Relaxed structures: NbW2MoSe8

In NbW2MoSe8, one Se atom in 16 (next to 2 Mo and 1 W) was replaced by S, Cl or Te. All runs used one cell of 24 atoms, in which the atoms and the lattice relaxed.

NbW2MoSe8 (Pmm2), relaxed in PBE+D3(BJ) (VASP):
{"group": "Pmm2", "cell": {"a": 3.318, "b": 12.634, "c": 5.748}, "sites": [["Mo", "1a", 0, 0, 0.6674], ["Nb", "1d", 0.5, 0.5, 0.8256], ["Se", "2g", 0, 0.1318, 0.3334], ["Se", "2g", 0, 0.3636, 0.664], ["Se", "2h", 0.5, 0.1318, 0.833], ["Se", "2h", 0.5, 0.3686, 0.1698], ["W", "1b", 0, 0.5, 0.3411], ["W", "1c", 0.5, 0, 0.1656]]}

S substituting for Se (next to 2 Mo and 1 W) in NbW2MoSe8 (Pmm2), 1 in 16, relaxed in PBE+D3(BJ) (VASP):
24
Lattice="-3.3096 -0.0016 -5.7331 3.3096 -0.0016 -5.7331 0 -12.6058 -0.0036" pbc="T T T"
Se -0.001 -10.923 -9.559
Se -0.003 -1.645 -9.554
W -0.004 -6.311 -9.514
Se 0.003 -8.035 -7.657
Se -0.001 -4.585 -7.66
Mo 0.019 -12.589 -7.633
S 1.655 -11.086 -6.692
Se -1.655 -10.922 -6.697
Nb -1.655 -6.31 -6.734
Nb 1.655 -6.307 -6.73
Se 1.655 -1.683 -6.691
Se -1.655 -1.646 -6.694
W -1.655 -12.587 -4.789
W 1.655 -12.585 -4.811
Se -1.655 -7.969 -4.761
Se 1.655 -7.975 -4.764
Se -1.655 -4.646 -4.761
Se 1.655 -4.642 -4.761
Se 0.001 -10.921 -3.826
W 0.004 -6.309 -3.781
Se 0.003 -1.643 -3.821
Mo -0.019 -12.587 -1.9
Se -0.003 -8.033 -1.924
Se 0.001 -4.583 -1.927

Cl substituting for Se (next to 2 Mo and 1 W) in NbW2MoSe8 (Pmm2), 1 in 16, relaxed in PBE+D3(BJ) (VASP):
24
Lattice="-3.3068 0.0003 -5.7284 3.3068 0.0003 -5.7284 0 -12.504 0.0005" pbc="T T T"
Se 0.002 -10.816 -9.555
W -0.002 -6.253 -9.525
Se -0.014 -1.67 -9.54
Se 0.001 -7.965 -7.652
Se 0 -4.542 -7.652
Mo -0.002 -12.488 -7.638
Cl 1.653 -10.919 -6.679
Se -1.653 -10.813 -6.684
Nb -1.653 -6.253 -6.698
Nb 1.653 -6.254 -6.697
Se -1.653 -1.669 -6.707
Se 1.653 -1.668 -6.69
W 1.653 -12.496 -4.779
Se 1.653 -7.928 -4.75
Se 1.653 -4.578 -4.75
W -1.653 0.001 -4.786
Se -1.653 -7.925 -4.75
Se -1.653 -4.577 -4.75
Se -0.002 -10.816 -3.827
W 0.002 -6.253 -3.796
Se 0.014 -1.67 -3.812
Mo 0.002 -12.488 -1.909
Se -0.001 -7.966 -1.924
Se 0 -4.542 -1.924

Te substituting for Se (next to 2 Mo and 1 W) in NbW2MoSe8 (Pmm2), 1 in 16, relaxed in PBE+D3(BJ) (VASP):
24
Lattice="-3.3297 0.0032 -5.7724 3.3297 0.0032 -5.7724 0 -12.7181 0.0072" pbc="T T T"
Se 0 -11.09 -9.609
W 0.009 -6.329 -9.59
Se 0.007 -1.704 -9.621
Se -0.005 -8.041 -7.717
Se 0.001 -4.623 -7.711
Mo -0.021 -0.041 -7.701
Nb -1.665 -6.331 -6.761
Nb 1.665 -6.336 -6.769
Se -1.665 -11.089 -6.724
Te 1.665 -10.878 -6.73
Se -1.665 -1.705 -6.727
Se 1.665 -1.668 -6.734
Se -1.665 -8.005 -4.792
Se 1.665 -7.99 -4.785
Se -1.665 -4.668 -4.79
Se 1.665 -4.676 -4.79
W -1.665 -0.037 -4.813
W 1.665 -0.046 -4.788
Se 0 -11.093 -3.837
W -0.009 -6.332 -3.818
Se -0.007 -1.707 -3.848
Se 0.005 -8.045 -1.945
Se -0.001 -4.626 -1.938
Mo 0.021 -0.044 -1.929
